Relaxed structures: VC

In VC, every V atom was replaced by Nb, Mo or Ta. Each began in the structure of VC, and the atoms and the lattice relaxed within its symmetry.

VC (P-6m2), spin-polarized, relaxed in LDA (VASP):
{"group": "P-6m2", "cell": {"a": 2.783, "c": 2.644}, "sites": [["C", "1b", 0, 0, 0.5], ["V", "1e", "2/3", "1/3", 0]]}

VC (P-6m2), spin-polarized, relaxed in OFR2 (VASP):
{"group": "P-6m2", "cell": {"a": 2.829, "c": 2.663}, "sites": [["C", "1b", 0, 0, 0.5], ["V", "1e", "2/3", "1/3", 0]]}

VC (P-6m2), spin-polarized, relaxed in TPSS (VASP):
{"group": "P-6m2", "cell": {"a": 2.832, "c": 2.678}, "sites": [["C", "1b", 0, 0, 0.5], ["V", "1e", "2/3", "1/3", 0]]}

NbC (P-6m2), relaxed in LDA (VASP):
{"group": "P-6m2", "cell": {"a": 3.029, "c": 2.861}, "sites": [["C", "1b", 0, 0, 0.5], ["Nb", "1e", "2/3", "1/3", 0]]}

NbC (P-6m2), relaxed in TPSS (VASP):
{"group": "P-6m2", "cell": {"a": 3.066, "c": 2.902}, "sites": [["C", "1b", 0, 0, 0.5], ["Nb", "1e", "2/3", "1/3", 0]]}

MoC (P-6m2), relaxed in TPSS (VASP):
{"group": "P-6m2", "cell": {"a": 2.912, "c": 2.834}, "sites": [["C", "1b", 0, 0, 0.5], ["Mo", "1e", "2/3", "1/3", 0]]}

TaC (P-6m2), relaxed in LDA (VASP):
{"group": "P-6m2", "cell": {"a": 3.012, "c": 2.846}, "sites": [["C", "1b", 0, 0, 0.5], ["Ta", "1e", "2/3", "1/3", 0]]}

TaC (P-6m2), relaxed in OFR2 (VASP):
{"group": "P-6m2", "cell": {"a": 3.041, "c": 2.867}, "sites": [["C", "1b", 0, 0, 0.5], ["Ta", "1e", "2/3", "1/3", 0]]}

TaC (P-6m2), relaxed in TPSS (VASP):
{"group": "P-6m2", "cell": {"a": 3.046, "c": 2.882}, "sites": [["C", "1b", 0, 0, 0.5], ["Ta", "1e", "2/3", "1/3", 0]]}

TaC (P-6m2), relaxed in HSE06 (our DFT code):
{"group": "P-6m2", "cell": {"a": 3.038, "c": 2.855}, "sites": [["C", "1b", 0, 0, 0.5], ["Ta", "1e", "2/3", "1/3", 0]]}

MoC (P-6m2), held on the lattice of VC, relaxed in r2SCAN (our DFT code):
{"group": "P-6m2", "cell": {"a": 2.835, "c": 2.661}, "sites": [["C", "1b", 0, 0, 0.5], ["Mo", "1e", "2/3", "1/3", 0]]}

MoC (P-6m2), held on the lattice of VC, relaxed in PBEsol (our DFT code):
{"group": "P-6m2", "cell": {"a": 2.805, "c": 2.651}, "sites": [["C", "1b", 0, 0, 0.5], ["Mo", "1e", "2/3", "1/3", 0]]}

MoC (P-6m2), held on the lattice of VC, relaxed in LDA (VASP):
{"group": "P-6m2", "cell": {"a": 2.783, "c": 2.645}, "sites": [["C", "1b", 0, 0, 0.5], ["Mo", "1e", "2/3", "1/3", 0]]}

MoC (P-6m2), held on the lattice of VC, relaxed in OFR2 (VASP):
{"group": "P-6m2", "cell": {"a": 2.829, "c": 2.663}, "sites": [["C", "1b", 0, 0, 0.5], ["Mo", "1e", "2/3", "1/3", 0]]}

MoC (P-6m2), held on the lattice of VC, relaxed in TPSS (VASP):
{"group": "P-6m2", "cell": {"a": 2.832, "c": 2.678}, "sites": [["C", "1b", 0, 0, 0.5], ["Mo", "1e", "2/3", "1/3", 0]]}

MoC (P-6m2), held on the lattice of VC, relaxed in HSE06 (our DFT code):
{"group": "P-6m2", "cell": {"a": 2.814, "c": 2.646}, "sites": [["C", "1b", 0, 0, 0.5], ["Mo", "1e", "2/3", "1/3", 0]]}
